Relaxed structures: LaHg

Biaxial strain was applied to LaHg in the (001) plane. Positive strain is tensile. The atoms and the rest of the lattice relaxed, so that the only stress is the imposed one.

LaHg (Pm-3m), relaxed in PBEsol+SOC (our DFT code):
{"group": "Pm-3m", "cell": {"a": 3.828}, "sites": [["Hg", "1a", 0, 0, 0], ["La", "1b", 0.5, 0.5, 0.5]]}

LaHg (Pm-3m), relaxed in r2SCAN+D4 (our DFT code):
{"group": "Pm-3m", "cell": {"a": 3.886}, "sites": [["Hg", "1a", 0, 0, 0], ["La", "1b", 0.5, 0.5, 0.5]]}

LaHg (Pm-3m), -1.5% biaxial strain in the (001) plane, relaxed in r2SCAN (our DFT code):
{"group": "P4/mmm", "cell": {"a": 3.843, "c": 3.986}, "sites": [["Hg", "1a", 0, 0, 0], ["La", "1d", 0.5, 0.5, 0.5]]}

LaHg (Pm-3m), -1.5% biaxial strain in the (001) plane, relaxed in PBEsol (Quantum ESPRESSO):
{"group": "P4/mmm", "cell": {"a": 3.784, "c": 3.927}, "sites": [["Hg", "1a", 0, 0, 0], ["La", "1d", 0.5, 0.5, 0.5]]}

LaHg (Pm-3m), -1.5% biaxial strain in the (001) plane, relaxed in r2SCAN+D4 (our DFT code):
{"group": "P4/mmm", "cell": {"a": 3.828, "c": 3.972}, "sites": [["Hg", "1a", 0, 0, 0], ["La", "1d", 0.5, 0.5, 0.5]]}

LaHg (Pm-3m), +1.5% biaxial strain in the (001) plane, relaxed in r2SCAN (our DFT code):
{"group": "P4/mmm", "cell": {"a": 3.96, "c": 3.816}, "sites": [["Hg", "1a", 0, 0, 0], ["La", "1d", 0.5, 0.5, 0.5]]}

LaHg (Pm-3m), +1.5% biaxial strain in the (001) plane, relaxed in PBEsol (Quantum ESPRESSO):
{"group": "P4/mmm", "cell": {"a": 3.899, "c": 3.751}, "sites": [["Hg", "1a", 0, 0, 0], ["La", "1d", 0.5, 0.5, 0.5]]}

LaHg (Pm-3m), +1.5% biaxial strain in the (001) plane, relaxed in r2SCAN+D4 (our DFT code):
{"group": "P4/mmm", "cell": {"a": 3.945, "c": 3.799}, "sites": [["Hg", "1a", 0, 0, 0], ["La", "1d", 0.5, 0.5, 0.5]]}

LaHg (Pm-3m), +3% biaxial strain in the (001) plane, relaxed in r2SCAN (our DFT code):
{"group": "P4/mmm", "cell": {"a": 4.018, "c": 3.714}, "sites": [["Hg", "1a", 0, 0, 0], ["La", "1d", 0.5, 0.5, 0.5]]}

LaHg (Pm-3m), +3% biaxial strain in the (001) plane, relaxed in PBEsol (Quantum ESPRESSO):
{"group": "P4/mmm", "cell": {"a": 3.957, "c": 3.648}, "sites": [["Hg", "1a", 0, 0, 0], ["La", "1d", 0.5, 0.5, 0.5]]}

LaHg (Pm-3m), +3% biaxial strain in the (001) plane, relaxed in PBEsol+SOC (our DFT code):
{"group": "P4/mmm", "cell": {"a": 3.943, "c": 3.636}, "sites": [["Hg", "1a", 0, 0, 0], ["La", "1d", 0.5, 0.5, 0.5]]}

LaHg (Pm-3m), +3% biaxial strain in the (001) plane, relaxed in r2SCAN+D4 (our DFT code):
{"group": "P4/mmm", "cell": {"a": 4.003, "c": 3.699}, "sites": [["Hg", "1a", 0, 0, 0], ["La", "1d", 0.5, 0.5, 0.5]]}

LaHg (Pm-3m), +3% biaxial strain in the (001) plane, other dimensions held, relaxed in r2SCAN (our DFT code):
{"group": "P4/mmm", "cell": {"a": 4.018, "c": 3.901}, "sites": [["Hg", "1a", 0, 0, 0], ["La", "1d", 0.5, 0.5, 0.5]]}

LaHg (Pm-3m), +3% biaxial strain in the (001) plane, other dimensions held, relaxed in PBEsol (Quantum ESPRESSO):
{"group": "P4/mmm", "cell": {"a": 3.957, "c": 3.842}, "sites": [["Hg", "1a", 0, 0, 0], ["La", "1d", 0.5, 0.5, 0.5]]}

LaHg (Pm-3m), +3% biaxial strain in the (001) plane, other dimensions held, relaxed in r2SCAN+D4 (our DFT code):
{"group": "P4/mmm", "cell": {"a": 4.003, "c": 3.886}, "sites": [["Hg", "1a", 0, 0, 0], ["La", "1d", 0.5, 0.5, 0.5]]}
